Relaxed structures: Ni7Zn3

Films of Ni7Zn3 were cut with (100) or (110) faces. Each has the bulk's composition, and bare surfaces. Indices refer to the conventional cell of the ordered crystal (C2/m). On the cubic axes of the simpler crystal in which Ni and Zn aren't told apart, (100) is of the type {110} and (110) is of the type {511}. The in-plane lattice was held at the bulk's, and all atoms relaxed.

Ni7Zn3 (C2/m), spin-polarized, relaxed in r2SCAN (doubtful):
{"group": "C2/m", "cell": {"a": 12.761, "b": 3.598, "c": 4.989, "beta": 103.89}, "sites": [["Ni", "2a", 0, 0, 0], ["Ni", "4i", 0.0992, 0.5, 0.7998], ["Ni", "4i", 0.0994, 0.5, 0.3036], ["Ni", "4i", 0.2011, 0, 0.6003], ["Zn", "2c", 0, 0, 0.5], ["Zn", "4i", 0.197, 0, 0.1048]]}

The (100) surface of Ni7Zn3 (C2/m), 12.4 Å film, spin-polarized, relaxed in PBEsol:
20
Lattice="3.584 0 0 0 4.9689 0 0 0 24.1436" pbc="T T F"
Zn 1.792 1.524 6.514
Ni 1.792 4.009 6.646
Ni 0 0.296 7.727
Ni 0 2.763 7.723
Ni 1.792 1.541 8.974
Zn 1.792 4.028 9.02
Ni 0 0.316 10.215
Ni 0 2.809 10.214
Zn 1.792 1.59 11.412
Ni 1.792 4.109 11.472
Ni 0 0.432 12.672
Zn 0 2.95 12.732
Ni 1.792 1.731 13.93
Ni 1.792 4.224 13.928
Zn 0 0.513 15.123
Ni 0 2.999 15.17
Ni 1.792 1.777 16.421
Ni 1.792 4.245 16.417
Ni 0 0.531 17.498
Zn 0 3.016 17.629

The (100) surface of Ni7Zn3 (C2/m), 12.4 Å film, spin-polarized, relaxed in r2SCAN (doubtful):
20
Lattice="3.5982 0 0 0 4.9888 0 0 0 24.1436" pbc="T T F"
Zn 1.799 1.516 6.505
Ni 1.799 4.012 6.628
Ni 0 0.282 7.716
Ni 0 2.753 7.714
Ni 1.799 1.529 8.972
Zn 1.799 4.025 9.015
Ni 0 0.306 10.204
Ni 0 2.815 10.21
Zn 1.799 1.594 11.411
Ni 1.799 4.125 11.474
Ni 0 0.434 12.669
Zn 0 2.964 12.732
Ni 1.799 1.744 13.934
Ni 1.799 4.253 13.94
Zn 0 0.533 15.129
Ni 0 3.029 15.172
Ni 1.799 1.805 16.43
Ni 1.799 4.277 16.428
Ni 0 0.546 17.516
Zn 0 3.042 17.638

The (110) surface of Ni7Zn3 (C2/m), 10.3 Å film, spin-polarized, relaxed in PBEsol:
30
Lattice="4.9689 -0.0009 0 -1.5147 6.432 0 0 0 22.6374" pbc="T T F"
Ni -0.264 5.699 6.682
Ni 2.2 5.733 6.661
Zn -0.011 3.303 7.117
Ni 2.458 3.474 7.277
Zn 2.477 1.08 7.759
Ni -0.008 0.989 7.871
Ni 1.07 5.051 8.591
Zn 3.534 5.086 8.651
Ni 1.211 2.669 9.222
Ni 3.702 2.657 9.235
Ni 1.309 0.335 9.924
Ni 3.755 0.327 9.929
Zn -0.073 4.321 10.662
Ni 2.366 4.36 10.653
Ni 0 1.995 11.319
Zn 2.484 1.994 11.319
Ni 1.087 6.061 11.985
Zn 3.527 6.1 11.976
Ni 1.213 3.662 12.708
Ni 3.659 3.654 12.713
Ni 1.266 1.332 13.402
Ni 3.757 1.32 13.415
Zn -0.081 5.335 13.986
Ni 2.383 5.37 14.046
Ni 0.007 3.001 14.766
Zn 2.491 2.909 14.878
Ni 2.51 0.514 15.361
Zn 0.01 0.687 15.521
Ni 1.254 4.688 15.976
Ni 3.718 4.722 15.955

The (110) surface of Ni7Zn3 (C2/m), 10.3 Å film, spin-polarized, relaxed in r2SCAN (doubtful):
30
Lattice="4.9888 -0.0042 0 -1.5249 6.4518 0 0 0 22.6374" pbc="T T F"
Ni 2.178 5.738 6.632
Ni -0.267 5.712 6.669
Zn -0.023 3.304 7.108
Ni 2.456 3.478 7.262
Zn 2.48 1.087 7.738
Ni -0.016 0.977 7.854
Ni 1.075 5.059 8.57
Zn 3.544 5.088 8.64
Ni 1.209 2.667 9.218
Ni 3.706 2.654 9.23
Ni 1.317 0.333 9.906
Ni 3.771 0.326 9.917
Zn -0.083 4.33 10.663
Ni 2.365 4.375 10.651
Ni -0.002 2.001 11.319
Zn 2.493 1.999 11.319
Zn -1.445 6.123 11.975
Ni 1.095 6.074 11.986
Ni 1.214 3.672 12.72
Ni 3.668 3.665 12.732
Ni 1.28 1.343 13.408
Ni 3.776 1.33 13.419
Zn -0.084 5.361 13.998
Ni 2.386 5.39 14.067
Ni 0.013 3.024 14.784
Zn 2.505 2.91 14.9
Ni 2.529 0.519 15.376
Zn 0.02 0.697 15.529
Ni 1.283 4.711 16.006
Ni 3.728 4.737 15.968
